Relaxed structures: SrMn7O12

In SrMn7O12, every Mn atom was replaced by Cr, Fe or Cu. Each began in the structure of SrMn7O12, and the atoms and the lattice relaxed within its symmetry.

SrMn7O12 (Im-3), spin-polarized, relaxed in PBEsol (VASP):
{"group": "Im-3", "cell": {"a": 7.358}, "sites": [["Mn", "6b", 0, 0, 0.5], ["Mn", "8c", 0.25, 0.25, 0.25], ["O", "24g", 0, 0.1802, 0.3111], ["Sr", "2a", 0, 0, 0]]}

SrCu7O12 (Im-3), relaxed in r2SCAN (VASP):
{"group": "Im-3", "cell": {"a": 7.271}, "sites": [["Cu", "6b", 0, 0, 0.5], ["Cu", "8c", 0.25, 0.25, 0.25], ["O", "24g", 0, 0.1761, 0.315], ["Sr", "2a", 0, 0, 0]]}
